MnCo2Ni2Pt3 (Cm)

This crystal was modelled from MnCo2Ni5 (Fmm2) by replacing 60% of the Ni by Pt in an ordered pattern.

Method
r2SCAN: meta-GGA DFT (VASP), gave the structure
PBEsol: plane-wave DFT (VASP), relaxed for itself
MACE-MPA-0: machine-learned potential, relaxed for itself

Computing times, on virtual CPUs of a shared Intel Xeon server
Method | k-points | One run
r2SCAN (VASP) | 10×10×10 | not given
r2SCAN (GPAW) | 10×10×10 | 93 min on 8 CPUs
PBEsol (VASP) | 10×10×10 | not given
MGGAC (VASP) | 10×10×10 | not given
MACE-MPA-0 | n/a | under 1 s on 1 CPU
PBEsol+DMFT (w2dynamics) | 8×8×8 | not given
One run is the wall time to compute the 8-atom cell from scratch, at fixed geometry with those k-points, plus any analysis of its bands, orbitals and charges, which differs between methods. DMFT's k-points and times are for primitive cells, which can have fewer atoms, and one run covers its bands and all the iterations of its loop.

r2SCAN tends to overstate a metal's moments. The formation energy's elemental references include antiferromagnetic fcc Mn. The density of states is a broadened average over interpolated bands, and can be 20% or more from the value at the Fermi level itself. Bulk MnCo2Ni2Pt3 was computed with parallel spins. At its relaxed geometry under PBEsol, one antiparallel start ends about 60 meV per magnetic atom higher, and no other order was tried.

Properties
Property | r2SCAN | PBEsol | MACE-MPA-0
Formation energy (eV/atom) | −0.225 | −0.097 | −0.129
Spin moment per atom (μB) | 1.32 | 1.21 | n/a
Volume per atom (Å³) | 13.08 | 12.62 | 13.24
Bulk modulus (GPa) | n/a | n/a | 198
Density of states within 0.4 eV of E_F (states/eV per atom) | 0.76 | 1.14 | n/a

It has no band gap in r2SCAN, and the states at the Fermi level are mainly Co d and Ni d. Dynamical mean-field theory (PBEsol+DMFT in w2dynamics; U = 7.3 eV and J = 0.88 eV on Co d; U = 6 eV and J = 0.76 eV on Mn d; U = 8.5 eV and J = 0.93 eV on Ni d) describes the paramagnet at 600 K. Such results depend on U and J. The paramagnet is a metal whose carriers scatter off the localised d electrons of Mn, so no mass enhancement is given. It has unscreened d moments of up to 3.8 μB.

Stability
At 0 K, MACE-MPA-0 finds no imaginary vibration in a supercell of 64 atoms. Its r2SCAN energy of mixing from MnCo2Ni5 and MnCo2Pt5 in the Fmm2 structure is −31 meV/atom.

Structure
Monoclinic, Cm (No. 8), with a = 5.318 Å, b = 8.609 Å, c = 5.240 Å, β = 119.3°
Mn 2a (0.991, 0, 0.006)
Co 4b (0.176, 0.259, 0.333)
Ni 2a (0.504, 0, 0.006), 2a (0.989, 0, 0.493)
Pt 4b (0.174, 0.243, 0.840), 2a (0.484, 0, 0.490)